Crystal record: EuGeP2 (P3m1)

The starting structure is that of GaN (P6_3mc), with Ga replaced by equal parts of Eu and Ge and N replaced by P in one ordered arrangement.

VASP relaxed the cell in PBEsol, with PBE PAW potentials (P, Ge_d, Eu), a 500 eV cutoff, Gaussian smearing of 0.1 eV. That geometry also served for r2SCAN (VASP). A copy was also relaxed with the machine-learned potential PET-OMat-S.

Computing times, on virtual CPUs of a shared server
Method | k-points | One run
PBEsol (VASP) | 10×10×5 | 5.9 min on 2 CPUs
r2SCAN (VASP) | 10×10×5 | 8.1 min on 4 CPUs
PET-OMat-S | n/a | under 1 s on 1 CPU
One run is the wall time to compute the 4-atom cell from scratch, at fixed geometry with those k-points, plus any analysis of its bands, orbitals and charges, which differs between methods.

A machine-learned potential finds that this structure, once disturbed, distorts and gains at least 110 meV per atom. The density of states is a broadened average over interpolated bands, and can be 20% or more from the value at the Fermi level itself. The orbitals' densities at the program's own Fermi level add up to more than the PBEsol density of states. Two such values in three are over 10% too low, and some by half. The formation energy's elemental references include orthorhombic P. PBEsol: The 4f electrons are frozen in the core as in Yb2+, so there are no 4f levels or moments; without U the 4f levels lie too near the Fermi level. r2SCAN: The 4f electrons are frozen in the core as in Yb2+, so there are no 4f levels or moments; without U the 4f levels lie too near the Fermi level. The Fermi velocity is from interpolated bands, which at times puts it 10 to 20% too low. The spins were started parallel, and another order may lie lower.

The crystal is trigonal (P3m1). Its primitive cell in POSCAR format:
EuGeP2
1.0
4.0317 0 0
-2.0158 3.4915 0
0 0 7.479
P Ge Eu
2 1 1
Direct
0 0 0.9009
0.6667 0.3333 0.3229
0.6667 0.3333 0.0204
0 0 0.5058

Property | PBEsol | PET-OMat-S | r2SCAN
Formation energy (eV/atom) | −0.235 | −0.273 | n/a
Spin moment per atom (μB) | 1.70 | n/a | 1.70
Volume per atom (Å³) | 26.32 | 27.65 | n/a
Density of states at E_F (states/eV per atom) | 1.12 | n/a | 0.92
Mean Fermi velocity (10⁵ m/s) | 1.4 | n/a | 1.6

It has no band gap in PBEsol, and the states at the Fermi level are mainly Eu f.

At 0 K, PET-OMat-S finds almost no stiffness against one strain.